Relaxed structures: InBi

The amount of Sn in InBi was varied, by putting it in place of one Bi atom in cells of 32, 16 and 8 atoms. In each cell the atoms and the lattice relaxed.

Sn substituting for Bi in InBi (P4/nmm), 6.25% Sn, relaxed in PBEsol (GPAW):
{"group": "I4mm", "cell": {"a": 13.748, "c": 9.772}, "sites": [["Bi", "2a", 0, 0, 0.5713], ["Bi", "4b", 0, 0.5, 0.0708], ["Bi", "8c", 0.2494, 0.2494, 0.573], ["Bi", "8d", 0, 0.249, 0.6761], ["Bi", "8d", 0, 0.2495, 0.1728], ["In", "8c", 0.1203, 0.1203, 0.8828], ["In", "8c", 0.1248, 0.1248, 0.3721], ["In", "16e", 0.1254, 0.374, 0.8731], ["Sn", "2a", 0, 0, 0.095]]}

Sn substituting for Bi in InBi (P4/nmm), 12.5% Sn, relaxed in PBEsol (GPAW):
{"group": "I4mm", "cell": {"a": 9.696, "c": 9.745}, "sites": [["Bi", "2a", 0, 0, 0.3063], ["Bi", "4b", 0, 0.5, 0.2985], ["Bi", "8c", 0.2497, 0.2497, 0.7052], ["In", "8d", 0, 0.2419, 0.9951], ["In", "8d", 0, 0.253, 0.5039], ["Sn", "2a", 0, 0, 0.7801]]}

Sn substituting for Bi in InBi (P4/nmm), 25% Sn, relaxed in PBEsol (GPAW):
{"group": "I4mm", "cell": {"a": 6.886, "c": 9.458}, "sites": [["Bi", "2a", 0, 0, 0.553], ["Bi", "4b", 0, 0.5, 0.466], ["In", "8c", 0.239, 0.239, 0.2491], ["Sn", "2a", 0, 0, 0.0185]]}
